Relaxed structures: Os

Films of Os were cut with (0001), (10-10), (11-20) or (10-11) faces. Each has the bulk's composition, and bare surfaces. The in-plane lattice was held at the bulk's, and all atoms relaxed.

The (0001) surface of Os (P63/mmc), 13.0 Å film, relaxed in PBE:
6
Lattice="2.7535 0 0 -1.3767 2.3846 0 0 0 23.8676" pbc="T T F"
Os 1.377 0.795 6.578
Os 0 1.59 8.665
Os 1.377 0.795 10.83
Os 0 1.59 13.038
Os 1.377 0.795 15.203
Os 0 1.59 17.29

The (0001) surface of Os (P63/mmc), 13.0 Å film, relaxed in r2SCAN:
6
Lattice="2.7361 0 0 -1.3681 2.3696 0 0 0 23.8676" pbc="T T F"
Os 1.368 0.79 6.617
Os 0 1.58 8.686
Os 1.368 0.79 10.837
Os 0 1.58 13.031
Os 1.368 0.79 15.182
Os 0 1.58 17.251

The (10-10) surface of Os (P63/mmc), 11.9 Å film, relaxed in PBE:
10
Lattice="2.7535 0 0 0 4.3475 0 0 0 23.3311" pbc="T T F"
Os 1.377 3.261 6.623
Os 0 1.087 7.289
Os 0 3.261 8.883
Os 1.377 1.087 9.659
Os 1.377 3.261 11.272
Os 0 1.087 12.059
Os 0 3.261 13.672
Os 1.377 1.087 14.448
Os 1.377 3.261 16.042
Os 0 1.087 16.708

The (10-10) surface of Os (P63/mmc), 11.9 Å film, relaxed in r2SCAN:
10
Lattice="2.7361 0 0 0 4.318 0 0 0 23.3311" pbc="T T F"
Os 1.368 3.239 6.654
Os 0 1.08 7.319
Os 0 3.239 8.899
Os 1.368 1.08 9.671
Os 1.368 3.239 11.274
Os 0 1.08 12.057
Os 0 3.239 13.66
Os 1.368 1.08 14.432
Os 1.368 3.239 16.013
Os 0 1.08 16.677

The (11-20) surface of Os (P63/mmc), 12.4 Å film, relaxed in PBE:
18
Lattice="4.3475 0 0 0 4.7691 0 0 0 24.0117" pbc="T T F"
Os 3.261 0.704 6.607
Os 1.087 4.065 6.607
Os 1.087 1.663 7.865
Os 3.261 3.107 7.865
Os 3.261 0.788 9.246
Os 1.087 3.981 9.246
Os 1.087 1.594 10.631
Os 3.261 3.175 10.631
Os 3.261 0.792 12.006
Os 1.087 3.977 12.006
Os 1.087 1.594 13.381
Os 3.261 3.175 13.381
Os 3.261 0.788 14.766
Os 1.087 3.981 14.766
Os 1.087 1.663 16.146
Os 3.261 3.107 16.146
Os 3.261 0.704 17.405
Os 1.087 4.065 17.405

The (11-20) surface of Os (P63/mmc), 12.4 Å film, relaxed in r2SCAN:
18
Lattice="4.318 0 0 0 4.7391 0 0 0 24.0117" pbc="T T F"
Os 3.239 0.689 6.643
Os 1.08 4.05 6.643
Os 1.08 1.656 7.891
Os 3.239 3.083 7.891
Os 3.239 0.782 9.264
Os 1.08 3.957 9.264
Os 1.08 1.584 10.639
Os 3.239 3.155 10.639
Os 3.239 0.788 12.006
Os 1.08 3.952 12.006
Os 1.08 1.584 13.372
Os 3.239 3.155 13.372
Os 3.239 0.782 14.748
Os 1.08 3.957 14.748
Os 1.08 1.656 16.121
Os 3.239 3.083 16.121
Os 3.239 0.689 17.369
Os 1.08 4.05 17.369

The (10-11) surface of Os (P63/mmc), 12.5 Å film, relaxed in PBE:
12
Lattice="2.7535 0 0 -1.3767 4.9585 0 0 0 23.8002" pbc="T T F"
Os 0 1.699 6.603
Os 0 4.415 6.895
Os 1.377 2.852 8.578
Os 0 0.568 8.907
Os 0 4.02 10.686
Os 1.377 1.726 11.035
Os 0 0.195 12.765
Os 0 2.859 13.114
Os 1.377 1.353 14.893
Os 1.377 4.027 15.223
Os 0 2.465 16.905
Os 1.377 0.222 17.197

The (10-11) surface of Os (P63/mmc), 12.5 Å film, relaxed in r2SCAN:
12
Lattice="2.7361 0 0 -1.3681 4.9255 0 0 0 23.8002" pbc="T T F"
Os 0 1.685 6.638
Os 0 4.384 6.928
Os 1.368 2.831 8.598
Os 0 0.561 8.923
Os 0 3.993 10.695
Os 1.368 1.714 11.041
Os 0 0.194 12.76
Os 0 2.84 13.105
Os 1.368 1.347 14.877
Os 1.368 4.003 15.202
Os 0 2.449 16.872
Os 1.368 0.223 17.162
